Crystal record: Ga3B5N5As3 (P3m1)

This crystal was built from Al3B5N5P3 (P3m1; itself made from BN by substitution) by replacing P by As, then replacing Al by Ga.

Structure relaxed by r2SCAN+rVV10 in the program VASP.

Computing times, on virtual CPUs of a shared Intel Xeon server
Method | k-points | One run
r2SCAN+rVV10 (VASP) | 14×14×1 | 4.8 min on 8 CPUs
OFR2 (VASP) | 14×14×1 | 9.1 min on 1 CPU
One run is the wall time to compute the 16-atom cell from scratch, at fixed geometry with those k-points, plus any analysis of its bands, orbitals and charges, which differs between methods.

A machine-learned potential finds that this structure, once disturbed, distorts and gains at least 229 meV per atom. The density of states is a broadened average over interpolated bands, and can be 20% or more from the value at the Fermi level itself.

The crystal is trigonal, P3m1 (No. 156), with a = 2.828 Å, c = 26.961 Å. Its sites are B 1a (0, 0, 0.9730), 1a (0, 0, 0.3176), 1b (1/3, 2/3, 0.4316), 1a (0, 0, 0.6879), 1b (1/3, 2/3, 0.8018); N 1b (1/3, 2/3, 0.9733), 1b (1/3, 2/3, 0.3166), 1c (2/3, 1/3, 0.4187), 1b (1/3, 2/3, 0.4888), 1c (2/3, 1/3, 0.5793); Ga 1b (1/3, 2/3, 0.1035), 1a (0, 0, 0.5243), 1b (1/3, 2/3, 0.6190); As 1c (2/3, 1/3, 0.1924), 1b (1/3, 2/3, 0.7274), 1c (2/3, 1/3, 0.8448).

In r2SCAN+rVV10 it is unstable against its elements.

Property | r2SCAN+rVV10
Formation energy (eV/atom) | 0.140
Volume per atom (Å³) | 11.67
Density of states within 0.4 eV of E_F (states/eV per atom) | 0.27

It has no band gap in r2SCAN+rVV10. The hybrid HSE06 in the program VASP has no result, as it failed a test of convergence.